CaYB2Se6 (R-3)

This crystal was built from CaYB2O6 (R-3) by replacing O by Se.

How was it computed?
We optimised the atoms and lattice with plane-wave r2SCAN in VASP, keeping the symmetry. We then ran the hybrid HSE06 (VASP) on the result. For comparison we relaxed it with PBEsol (VASP) and the machine-learned potential SevenNet-0.

Computing times, on virtual CPUs of a shared Intel Xeon server
Method | k-points | One run
r2SCAN (VASP) | 6×6×6 | not given
r2SCAN (GPAW) | 6×6×6 | 13 min on 8 CPUs
PBEsol (VASP) | 6×6×6 | not given
rSCAN (VASP) | 6×6×6 | not given
OFR2 (VASP) | 6×6×6 | not given
HSE06 (VASP) | 6×6×6 | not given
SevenNet-0 | n/a | under 1 s on 1 CPU
One run is the wall time to compute the 10-atom cell from scratch, at fixed geometry with those k-points, plus any analysis of its bands, orbitals and charges, which differs between methods. HSE06 (VASP) takes its exact exchange from every second k-point along each axis.

A machine-learned potential finds that this structure, once disturbed, distorts and gains at least 47 meV per atom. HSE06 tends to make a metal's bands too wide and its moments too large, so a GGA is often nearer to measurement. The density of states is a broadened average over interpolated bands, and can be 20% or more from the value at the Fermi level itself. The k-mesh alone can make changes of about 3% in the density of states, so its trend here is hardly resolved. A review of the runs doubts the density of states, as the average over energy may be far from the value at the Fermi level itself, and can even change the other way.

Where are the atoms?
data_CaYB2Se6
_symmetry_space_group_name_H-M 'R-3'
_symmetry_Int_Tables_number 148
_cell_length_a 6.493
_cell_length_b 6.493
_cell_length_c 21.627
_cell_angle_alpha 90
_cell_angle_beta 90
_cell_angle_gamma 120
loop_
_atom_site_label
_atom_site_fract_x
_atom_site_fract_y
_atom_site_fract_z
B1 0 0 0.2459
Se1 0.0039 0.3014 0.2476
Ca1 0 0 0
Y1 0 0 0.5

What is known of its stability?
At 0 K, SevenNet-0 finds it unstable, with imaginary vibration at the zone centre (down to 32i cm⁻¹).

What does the calculation predict?
Property | r2SCAN | HSE06 | PBEsol | SevenNet-0
Formation energy (eV/atom) | −0.940 | n/a | −0.731 | −0.859
Volume per atom (Å³) | 26.32 | n/a | 25.63 | 26.90
Bulk modulus (GPa) | n/a | n/a | n/a | 36
Density of states at E_F (states/eV per atom) | 0.71 | 0.60 | 0.68 | n/a

It has no band gap in r2SCAN, and the states at the Fermi level are mainly Se p. It has none in HSE06 either.